Relaxed structures: CaGaN

Biaxial strain was applied to CaGaN in the (001) plane. Positive strain is tensile. The atoms and the rest of the lattice relaxed, so that the only stress is the imposed one.

CaGaN (P4/nmm), -1.6% biaxial strain in the (001) plane, relaxed in PBEsol (VASP):
{"group": "P4/nmm", "origin": 2, "cell": {"a": 3.482, "c": 7.513}, "sites": [["Ca", "2c", 0.25, 0.25, 0.3511], ["Ga", "2c", 0.25, 0.25, 0.9183], ["N", "2c", 0.25, 0.25, 0.6725]]}

CaGaN (P4/nmm), -0.8% biaxial strain in the (001) plane, relaxed in PBEsol (VASP):
{"group": "P4/nmm", "origin": 2, "cell": {"a": 3.51, "c": 7.489}, "sites": [["Ca", "2c", 0.25, 0.25, 0.351], ["Ga", "2c", 0.25, 0.25, 0.9184], ["N", "2c", 0.25, 0.25, 0.6719]]}

CaGaN (P4/nmm), +0.8% biaxial strain in the (001) plane, relaxed in PBEsol (VASP):
{"group": "P4/nmm", "origin": 2, "cell": {"a": 3.567, "c": 7.444}, "sites": [["Ca", "2c", 0.25, 0.25, 0.3508], ["Ga", "2c", 0.25, 0.25, 0.9183], ["N", "2c", 0.25, 0.25, 0.6707]]}

CaGaN (P4/nmm), +1.6% biaxial strain in the (001) plane, relaxed in PBEsol (VASP):
{"group": "P4/nmm", "origin": 2, "cell": {"a": 3.595, "c": 7.424}, "sites": [["Ca", "2c", 0.25, 0.25, 0.3507], ["Ga", "2c", 0.25, 0.25, 0.9183], ["N", "2c", 0.25, 0.25, 0.6701]]}

CaGaN (P4/nmm), +1.6% biaxial strain in the (001) plane, other dimensions held, relaxed in PBEsol (VASP):
{"group": "P4/nmm", "origin": 2, "cell": {"a": 3.595, "c": 7.466}, "sites": [["Ca", "2c", 0.25, 0.25, 0.3511], ["Ga", "2c", 0.25, 0.25, 0.9177], ["N", "2c", 0.25, 0.25, 0.6705]]}
